Relaxed structures: InAs

In InAs, a fraction x of the In atoms was replaced by Al. Every composition used one cell of 12 atoms with 6 of these sites, and the atoms and the lattice relaxed.

AlIn2As3 (Cmc21), relaxed in PBEsol (VASP):
{"group": "Cmc2_1", "cell": {"a": 12.578, "b": 7.266, "c": 6.892}, "sites": [["Al", "4a", 0, 0.3382, 0.4991], ["As", "4a", 0, 0.3511, 0.8578], ["As", "8b", 0.1583, 0.1748, 0.3825], ["In", "8b", 0.1639, 0.1698, 0.0001]]}

Al2InAs3 (Cmc21), relaxed in PBEsol (VASP):
{"group": "Cmc2_1", "cell": {"a": 12.287, "b": 7.098, "c": 6.736}, "sites": [["Al", "8b", 0.1692, 0.3356, 0.4994], ["As", "4a", 0, 0.1839, 0.3911], ["As", "8b", 0.1758, 0.3425, 0.8658], ["In", "4a", 0, 0.1722, 0.0004]]}
